Magnetic moments of Y2CoMnO6 (P21/c)

The starting structure is Materials Project mp-1189894.

VASP relaxed the atoms and the lattice in PBE+U, with PBE PAW potentials (O, Mn_pv, Co, Y_sv), a 520 eV cutoff, Gaussian smearing of 0.05 eV, U = 3.9 eV on Mn d, U = 3.32 eV on Co d and 5×4×3 k-points along the computed cell's own vectors. r2SCAN was run once at that geometry, with no U, from the same starting spins. The spins are collinear and spin–orbit coupling is left out, so no moment has an orbital part. An atom's moment is the part within a sphere round it, so the atoms' moments needn't add up to the cell's. In a test, such moments on V to Ni lay typically 0.2 to 0.4 μB from measured ordered moments. In a test, a search of spin orders like the one below ended with antiparallel spins for three in four known antiferromagnets, and with parallel ones for seven in eight ferromagnets.

Computing times, on virtual CPUs of a shared server
Method | k-points | Work | Runs | Total CPU time
PBE+U (VASP) | 5×4×3 | 1 cell of 20 atoms, relaxed | 18 | 20 h
r2SCAN (VASP) | 5×4×3 | 1 cell of 20 atoms, fixed geometry | 1 | 2.7 h
A total includes any relaxation, mostly from another method's geometry, and further runs for band edges, spin states, other properties or references, whose cells and meshes can differ.

The PBE+U formation energy is against the pure elements, each relaxed by the same method but with no U on Mn or Co. It includes the fitted corrections of Wang et al. (2021) that the Materials Project uses: −0.687 eV for each O, −1.668 eV for each Mn and −1.638 eV for each Co. In a test on known compounds, such values lay typically 0.05 eV per atom from measured enthalpies, and over 0.18 in one case of ten. It doesn't show whether the crystal is stable against other compounds.

The crystal is monoclinic (P21/c). Its 20-atom cell in POSCAR format:
Y2CoMnO6
1.0
5.2829 0 0.002
0 5.6203 0
-5.239 0 7.574
O Mn Co Y
12 2 2 4
Direct
0.3693 0.9605 0.7576
0.3693 0.5395 0.2576
0.6307 0.0395 0.2424
0.6307 0.4605 0.7424
0.8515 0.1873 0.0535
0.8515 0.3127 0.5535
0.1485 0.8127 0.9465
0.1485 0.6873 0.4465
0.7418 0.7073 0.0596
0.7418 0.7927 0.5596
0.2582 0.2927 0.9404
0.2582 0.2073 0.4404
0.5 0 0
0.5 0.5 0.5
0 0.5 0
0 0 0.5
0.2285 0.5723 0.7488
0.2285 0.9277 0.2488
0.7715 0.4277 0.2512
0.7715 0.0723 0.7512

Spin moments in μB, in the same order of atoms:
PBE+U: 0.00 0.00 0.00 0.00 0.00 0.00 0.00 0.00 0.00 0.00 0.00 0.00 3.26 3.26 2.62 2.62 0.02 0.02 0.02 0.02
r2SCAN: 0.05 0.05 0.05 0.05 0.05 0.05 0.05 0.05 0.05 0.05 0.05 0.05 3.02 3.02 2.57 2.57 0.01 0.01 0.01 0.01

Property | Method and value
Net spin moment of the 20-atom cell | PBE+U gives 12.00 μB, r2SCAN gives 12.00 μB
Formation energy | PBE+U gives −2.878 eV/atom
Volume | PBE+U gives 11.25 Å³ per atom

In PBE+U the state given has parallel spins, and a gap at the computed k-points. Its spins started with sizes of 5 μB on Mn and 4 μB on Co. The crystal was first relaxed from a start with parallel spins, and two other patterns of signs were then tried at that geometry. The first state is the one given. The nearest other had antiparallel spins that cancel, and lay 29 meV per atom of Co or Mn above it. An order that wasn't tried may lie lower. The same was done from low starting moments on Co, which ended 47 meV per atom higher, with up to 0.2 μB on Co. The relaxation kept the symmetry of the atoms and their starting spins. Any distortions of under 0.02 Å were then averaged out.